Ta3V3SiGe2 (P-62m)

Ta3V3SiGe2 was derived from TaCrGe (P-62m) by replacing Cr by V, then replacing 33.3% of the Ge by Si in an ordered pattern.

How was it computed?
The geometry is from r2SCAN (our DFT code, 500 eV cutoff) under symmetry constraints. Values from the hybrid HSE06 (our DFT code) and PBEsol (our DFT code) follow a separate relaxation.

Computing times, on virtual CPUs of a shared AMD EPYC server
Method | k-points | One run
r2SCAN (our DFT code) | 6×6×9 | 89 s on 1 CPU
PBEsol (our DFT code) | 6×6×9 | 56 s on 1 CPU
MS2 (VASP) | 6×6×9 | not given
mBEEF (VASP) | 6×6×9 | not given
HSE06 (our DFT code) | 6×6×9 | 71 s on 12 CPUs
PBEsol+DMFT (w2dynamics) | 10×6×6 | not given
One run is the wall time to compute the 9-atom cell from scratch, at fixed geometry with those k-points, plus any analysis of its bands, orbitals and charges, which differs between methods. DMFT's k-points and times are for primitive cells, which can have fewer atoms, and one run covers its bands and all the iterations of its loop.

r2SCAN tends to overstate a metal's moments. HSE06 tends to make a metal's bands too wide and its moments too large, so a GGA is often nearer to measurement. The density of states is a broadened average over interpolated bands, and can be 20% or more from the value at the Fermi level itself. The spins were started parallel, and another order may lie lower.

Where are the atoms?
The crystal is hexagonal (P-62m). Its primitive cell in fractional coordinates:
a, b, c = 6.755, 6.755, 3.438 Å; α, β, γ = 90°, 90°, 120°
V 0.7486 0 0.5
V 0.2514 0.2514 0.5
V 0 0.7486 0.5
Si 0 0 0
Ge 0.3333 0.6667 0.5
Ge 0.6667 0.3333 0.5
Ta 0.4023 0 0
Ta 0.5977 0.5977 0
Ta 0 0.4023 0

What does the calculation predict?
Property | r2SCAN | HSE06 | PBEsol
Formation energy (eV/atom) | −0.505 | −0.650 | −0.467
Spin moment per atom (μB) | 0.42 | 0.45 | 0.22
Volume per atom (Å³) | 15.10 | 15.13 | 14.73
Bulk modulus (GPa) | 198 | n/a | 202
Density of states within 0.4 eV of E_F (states/eV per atom) | 0.39 | 0.17 | 0.88
Shear modulus (GPa) | 114 | n/a | 90

It has no band gap in r2SCAN. It has none in HSE06 either. The machine-learned potential SevenNet-l3i5 disagrees on the shear modulus, giving 59 GPa. Dynamical mean-field theory (PBEsol+DMFT in w2dynamics; U = 4.9 eV and J = 0.64 eV on V d) describes the paramagnet at 600 K. Such results depend on U and J. The paramagnet is a metal whose quasiparticles are damped, so its mass enhancement is rough. It has a mass enhancement of 1.4 and no large unscreened d moment.

What is known of its stability?
At 0 K, PBEsol finds no imaginary vibration at the zone centre. Its r2SCAN energy of mixing from TaVGe and TaVSi in the P-62m structure is −11 meV/atom.